Relaxed structures: Ni2AgIn2

Films of Ni2AgIn2 were cut with (0001), (10-10) or (11-20) faces. Each has the bulk's composition, and bare surfaces. Indices refer to the conventional cell of the ordered crystal (P-3m1). The in-plane lattice was held at the bulk's, and all atoms relaxed.

Ni2AgIn2 (P-3m1), relaxed in PBEsol:
{"group": "P-3m1", "cell": {"a": 4.3, "c": 10.425}, "sites": [["Ag", "2d", "1/3", "2/3", 0.5666], ["In", "2c", 0, 0, 0.2785], ["In", "2d", "1/3", "2/3", 0.0739], ["Ni", "2d", "1/3", "2/3", 0.3169], ["Ni", "2d", "1/3", "2/3", 0.8177]]}

The (0001) surface of Ni2AgIn2 (P-3m1), 10.4 Å film, relaxed in r2SCAN:
10
Lattice="4.326 0 0 -2.163 3.7465 0 0 0 21.8845" pbc="T T F"
In 2.163 1.249 6.451
Ni 0 2.498 7.615
In 0 0 8.576
Ni 2.163 1.249 9.01
Ag 0 2.498 10.248
Ag 2.163 1.249 11.636
Ni 0 2.498 12.874
In 0 0 13.309
Ni 2.163 1.249 14.269
In 0 2.498 15.433

The (0001) surface of Ni2AgIn2 (P-3m1), 10.4 Å film, relaxed in PBEsol:
10
Lattice="4.3004 0 0 -2.1502 3.7243 0 0 0 21.8845" pbc="T T F"
In 2.15 1.241 6.48
Ni 0 2.483 7.635
In 0 0 8.624
Ni 2.15 1.241 9.038
Ag 0 2.483 10.251
Ag 2.15 1.241 11.633
Ni 0 2.483 12.847
In 0 0 13.26
Ni 2.15 1.241 14.249
In 0 2.483 15.404

The (10-10) surface of Ni2AgIn2 (P-3m1), 11.2 Å film, relaxed in r2SCAN:
30
Lattice="4.326 0 0 0 10.4997 0 0 0 22.9315" pbc="T T F"
In 0 0.678 6.418
Ni 0 3.192 6.617
Ag 0 5.858 6.638
Ni 0 8.648 6.754
In 2.163 7.639 7.545
In 2.163 3.028 7.735
Ni 0 7.256 8.878
Ni 0 1.962 8.985
Ag 0 4.58 9.08
In 0 9.793 9.074
In 2.163 0.828 10.237
Ag 2.163 5.98 10.186
Ni 2.163 8.606 10.191
Ni 2.163 3.35 10.269
In 0 7.566 11.407
In 0 2.934 11.524
Ni 2.163 1.894 12.741
Ag 2.163 4.52 12.745
Ni 2.163 7.149 12.663
In 2.163 9.672 12.695
In 0 0.707 13.858
Ag 0 5.92 13.852
Ni 0 8.537 13.946
Ni 0 3.243 14.053
In 2.163 7.471 15.196
In 2.163 2.861 15.386
Ni 0 1.852 16.177
Ag 0 4.642 16.293
Ni 0 7.308 16.315
In 0 9.821 16.514

The (10-10) surface of Ni2AgIn2 (P-3m1), 11.2 Å film, relaxed in PBEsol:
30
Lattice="4.3004 0 0 0 10.4255 0 0 0 22.9315" pbc="T T F"
In 0 0.68 6.479
Ni 0 3.193 6.627
Ag 0 5.819 6.66
Ni 0 8.579 6.79
In 2.15 7.548 7.566
In 2.15 3.041 7.744
Ni 0 7.187 8.902
Ni 0 1.951 9
Ag 0 4.547 9.085
In 0 9.714 9.105
In 2.15 0.823 10.244
Ag 2.15 5.934 10.194
Ni 2.15 8.536 10.204
Ni 2.15 3.335 10.264
In 0 7.478 11.413
In 0 2.948 11.518
Ni 2.15 1.89 12.728
Ag 2.15 4.492 12.738
Ni 2.15 7.091 12.667
In 2.15 9.603 12.688
In 0 0.711 13.826
Ag 0 5.879 13.847
Ni 0 8.475 13.932
Ni 0 3.238 14.03
In 2.15 7.385 15.187
In 2.15 2.878 15.366
Ni 0 1.847 16.142
Ag 0 4.607 16.271
Ni 0 7.233 16.304
In 0 9.745 16.453

The (11-20) surface of Ni2AgIn2 (P-3m1), 8.6 Å film, relaxed in r2SCAN:
40
Lattice="10.4997 0 0 0 7.4929 0 0 0 19.4507" pbc="T T F"
In 2.869 3.717 6.294
In 7.63 3.776 6.294
In 9.794 1.26 6.364
In 0.705 6.233 6.364
Ag 4.575 1.192 6.531
Ag 5.925 6.301 6.531
Ni 7.287 1.215 6.594
Ni 3.213 6.278 6.594
Ni 1.951 1.169 6.697
Ni 8.549 6.324 6.697
Ni 3.301 2.49 8.495
Ni 8.593 2.503 8.545
Ni 1.907 4.99 8.545
Ni 7.199 5.003 8.495
In 0.754 2.491 8.638
Ag 5.946 2.515 8.63
Ag 4.554 4.978 8.63
In 9.745 5.001 8.638
In 7.598 0.026 8.786
In 2.902 7.467 8.786
In 2.902 3.72 10.665
In 7.598 3.773 10.665
Ag 4.554 1.232 10.821
In 9.745 1.255 10.813
In 0.754 6.238 10.813
Ag 5.946 6.261 10.821
Ni 1.907 1.243 10.905
Ni 8.593 6.249 10.905
Ni 7.199 1.256 10.955
Ni 3.301 6.237 10.955
Ni 8.549 2.578 12.754
Ni 1.951 4.915 12.754
Ni 3.213 2.532 12.856
Ag 5.925 2.554 12.919
Ag 4.575 4.939 12.919
Ni 7.287 4.961 12.856
In 0.705 2.487 13.087
In 9.794 5.006 13.087
In 7.63 0.029 13.157
In 2.869 7.464 13.157

The (11-20) surface of Ni2AgIn2 (P-3m1), 8.6 Å film, relaxed in PBEsol:
40
Lattice="10.4255 0 0 0 7.4485 0 0 0 19.4507" pbc="T T F"
In 2.898 3.703 6.309
In 7.527 3.746 6.309
In 9.719 1.255 6.398
In 0.707 6.193 6.398
Ag 4.547 1.19 6.55
Ag 5.878 6.259 6.55
Ni 7.213 1.19 6.593
Ni 3.213 6.259 6.593
Ni 1.945 1.157 6.714
Ni 8.481 6.292 6.714
Ni 3.291 2.475 8.501
Ni 7.134 4.974 8.501
Ag 5.905 2.497 8.636
Ni 8.529 2.492 8.552
Ni 1.897 4.956 8.552
Ag 4.52 4.951 8.636
In 0.756 2.478 8.65
In 9.669 4.971 8.65
In 7.512 0.03 8.789
In 2.913 7.418 8.789
In 2.913 3.694 10.661
In 7.512 3.754 10.661
Ag 4.52 1.227 10.814
In 9.669 1.246 10.8
In 0.756 6.202 10.8
Ag 5.905 6.222 10.814
Ni 1.897 1.232 10.898
Ni 7.134 1.249 10.95
Ni 3.291 6.199 10.95
Ni 8.529 6.217 10.898
Ni 8.481 2.568 12.737
Ni 1.945 4.881 12.737
Ni 3.213 2.535 12.857
Ag 5.878 2.535 12.901
Ag 4.547 4.914 12.901
Ni 7.213 4.914 12.857
In 7.527 0.021 13.142
In 0.707 2.469 13.053
In 9.719 4.98 13.053
In 2.898 7.427 13.142
